Relaxed structures: Pt7Cu

In Pt7Cu, every Cu atom was replaced by Li, Ag, Sb or Au. Each began in the structure of Pt7Cu, and the atoms and the lattice relaxed within its symmetry.

Pt7Au (Fm-3m), relaxed in PBEsol:
{"group": "Fm-3m", "cell": {"a": 7.874}, "sites": [["Au", "4b", 0, 0, 0.5], ["Pt", "4a", 0, 0, 0], ["Pt", "24d", 0, 0.25, 0.25]]}
